Relaxed structures: SiC

In strained SiC, one Si atom in 16 was replaced by Al, P or Ga. All runs used one cell of 32 atoms, in which the atoms and the lattice normal to the strained plane relaxed.

Al substituting for Si in SiC (R3m), under -1% of biaxial strain in the (111) plane, 1 in 16, relaxed in PBE (VASP):
{"group": "R3m", "cell": {"a": 12.259, "c": 7.64}, "sites": [["Al", "3a", 0, 0, 0.7517], ["C", "3a", 0, 0, 0.0111], ["C", "9b", 0.0871, 0.1743, 0.6617], ["C", "9b", 0.167, 0.3339, 0.3314], ["C", "9b", 0.1672, 0.0836, 0.334], ["C", "18c", 0.0008, 0.2499, 0.9992], ["Si", "9b", 0.0837, 0.1674, 0.4177], ["Si", "9b", 0.1662, 0.0831, 0.0853], ["Si", "9b", 0.1667, 0.3334, 0.0841], ["Si", "18c", 0.0006, 0.2504, 0.75]]}

P substituting for Si in SiC (R3m), under -1% of biaxial strain in the (111) plane, 1 in 16, spin-polarized, relaxed in PBE (VASP):
{"group": "R3m", "cell": {"a": 12.259, "c": 7.59}, "sites": [["C", "3a", 0, 0, 0.9912], ["C", "9b", 0.0005, 0.5003, 0.0004], ["C", "9b", 0.0806, 0.1611, 0.6691], ["C", "9b", 0.1664, 0.0832, 0.3318], ["C", "18c", 0.0832, 0.4159, 0.6664], ["P", "3a", 0, 0, 0.7498], ["Si", "9b", 0.0827, 0.1654, 0.4157], ["Si", "9b", 0.1667, 0.3334, 0.0834], ["Si", "9b", 0.1681, 0.0841, 0.0828], ["Si", "18c", 0.0837, 0.416, 0.4185]]}

Ga substituting for Si in SiC (R3m), under -1% of biaxial strain in the (111) plane, 1 in 16, relaxed in PBE (VASP):
{"group": "R3m", "cell": {"a": 12.259, "c": 7.647}, "sites": [["C", "3a", 0, 0, 0.0137], ["C", "9b", 0.088, 0.176, 0.6607], ["C", "9b", 0.1671, 0.3341, 0.3312], ["C", "9b", 0.1673, 0.0836, 0.3342], ["C", "18c", 0.001, 0.2498, 0.9991], ["Ga", "3a", 0, 0, 0.7521], ["Si", "9b", 0.0838, 0.1676, 0.4171], ["Si", "9b", 0.1666, 0.0833, 0.0858], ["Si", "9b", 0.1667, 0.3334, 0.0841], ["Si", "18c", 0.0005, 0.2508, 0.75]]}
